Relaxed structures: Ge2Ga2Te5

Biaxial strain was applied to Ge2Ga2Te5 in the (0001) plane. Positive strain is tensile. Indices refer to the conventional cell of the ordered crystal (P-3m1). The atoms and the rest of the lattice relaxed, so that the only stress is the imposed one.

Ge2Ga2Te5 (P-3m1), unstable to distortion according to a learned potential, relaxed in rev-vdW-DF2 (VASP):
{"group": "P-3m1", "cell": {"a": 4.121, "c": 16.616}, "sites": [["Ga", "2c", 0, 0, 0.3263], ["Ge", "2d", "1/3", "2/3", 0.8924], ["Te", "1a", 0, 0, 0], ["Te", "2d", "1/3", "2/3", 0.2075], ["Te", "2d", "1/3", "2/3", 0.5911]]}

Ge2Ga2Te5 (P-3m1), unstable to distortion according to a learned potential, relaxed in LDA (CP2K):
{"group": "P-3m1", "cell": {"a": 4.054, "c": 16.336}, "sites": [["Ga", "2c", 0, 0, 0.326], ["Ge", "2d", "1/3", "2/3", 0.8925], ["Te", "1a", 0, 0, 0], ["Te", "2d", "1/3", "2/3", 0.2071], ["Te", "2d", "1/3", "2/3", 0.5912]]}

Ge2Ga2Te5 (P-3m1), -2.4% biaxial strain in the (0001) plane, relaxed in rev-vdW-DF2 (VASP):
{"group": "P-3m1", "cell": {"a": 4.023, "c": 17.024}, "sites": [["Ga", "2c", 0, 0, 0.326], ["Ge", "2d", "1/3", "2/3", 0.8917], ["Te", "1a", 0, 0, 0], ["Te", "2d", "1/3", "2/3", 0.208], ["Te", "2d", "1/3", "2/3", 0.5912]]}

Ge2Ga2Te5 (P-3m1), -2.4% biaxial strain in the (0001) plane, relaxed in LDA (CP2K):
{"group": "P-3m1", "cell": {"a": 3.956, "c": 16.751}, "sites": [["Ga", "2c", 0, 0, 0.3248], ["Ge", "2d", "1/3", "2/3", 0.8922], ["Te", "1a", 0, 0, 0], ["Te", "2d", "1/3", "2/3", 0.207], ["Te", "2d", "1/3", "2/3", 0.5922]]}

Ge2Ga2Te5 (P-3m1), -1.2% biaxial strain in the (0001) plane, relaxed in rev-vdW-DF2 (VASP):
{"group": "P-3m1", "cell": {"a": 4.072, "c": 16.811}, "sites": [["Ga", "2c", 0, 0, 0.3261], ["Ge", "2d", "1/3", "2/3", 0.8921], ["Te", "1a", 0, 0, 0], ["Te", "2d", "1/3", "2/3", 0.2077], ["Te", "2d", "1/3", "2/3", 0.5912]]}

Ge2Ga2Te5 (P-3m1), -1.2% biaxial strain in the (0001) plane, relaxed in LDA (CP2K):
{"group": "P-3m1", "cell": {"a": 4.005, "c": 16.54}, "sites": [["Ga", "2c", 0, 0, 0.3255], ["Ge", "2d", "1/3", "2/3", 0.8923], ["Te", "1a", 0, 0, 0], ["Te", "2d", "1/3", "2/3", 0.207], ["Te", "2d", "1/3", "2/3", 0.5916]]}

Ge2Ga2Te5 (P-3m1), +1.2% biaxial strain in the (0001) plane, relaxed in rev-vdW-DF2 (VASP):
{"group": "P-3m1", "cell": {"a": 4.171, "c": 16.34}, "sites": [["Ga", "2c", 0, 0, 0.3277], ["Ge", "2d", "1/3", "2/3", 0.8922], ["Te", "1a", 0, 0, 0], ["Te", "2d", "1/3", "2/3", 0.2082], ["Te", "2d", "1/3", "2/3", 0.5893]]}

Ge2Ga2Te5 (P-3m1), +1.2% biaxial strain in the (0001) plane, relaxed in LDA (CP2K):
{"group": "P-3m1", "cell": {"a": 4.102, "c": 16.091}, "sites": [["Ga", "2c", 0, 0, 0.3271], ["Ge", "2d", "1/3", "2/3", 0.8924], ["Te", "1a", 0, 0, 0], ["Te", "2d", "1/3", "2/3", 0.2077], ["Te", "2d", "1/3", "2/3", 0.5899]]}

Ge2Ga2Te5 (P-3m1), +2.4% biaxial strain in the (0001) plane, relaxed in rev-vdW-DF2 (VASP) (doubtful):
{"group": "P-3m1", "cell": {"a": 4.22, "c": 16.065}, "sites": [["Ga", "2c", 0, 0, 0.3296], ["Ge", "2d", "1/3", "2/3", 0.8919], ["Te", "1a", 0, 0, 0], ["Te", "2d", "1/3", "2/3", 0.2092], ["Te", "2d", "1/3", "2/3", 0.5869]]}

Ge2Ga2Te5 (P-3m1), +2.4% biaxial strain in the (0001) plane, relaxed in LDA (CP2K):
{"group": "P-3m1", "cell": {"a": 4.151, "c": 15.764}, "sites": [["Ga", "2c", 0, 0, 0.3296], ["Ge", "2d", "1/3", "2/3", 0.8917], ["Te", "1a", 0, 0, 0], ["Te", "2d", "1/3", "2/3", 0.2095], ["Te", "2d", "1/3", "2/3", 0.5863]]}

Ge2Ga2Te5 (P-3m1), +2.4% biaxial strain in the (0001) plane, other dimensions held, relaxed in rev-vdW-DF2 (VASP):
{"group": "P-3m1", "cell": {"a": 4.22, "c": 16.615}, "sites": [["Ga", "2c", 0, 0, 0.3236], ["Ge", "2d", "1/3", "2/3", 0.894], ["Te", "1a", 0, 0, 0], ["Te", "2d", "1/3", "2/3", 0.2044], ["Te", "2d", "1/3", "2/3", 0.596]]}

Ge2Ga2Te5 (P-3m1), +2.4% biaxial strain in the (0001) plane, other dimensions held, relaxed in LDA (CP2K):
{"group": "P-3m1", "cell": {"a": 4.151, "c": 16.333}, "sites": [["Ga", "2c", 0, 0, 0.323], ["Ge", "2d", "1/3", "2/3", 0.894], ["Te", "1a", 0, 0, 0], ["Te", "2d", "1/3", "2/3", 0.2041], ["Te", "2d", "1/3", "2/3", 0.5965]]}
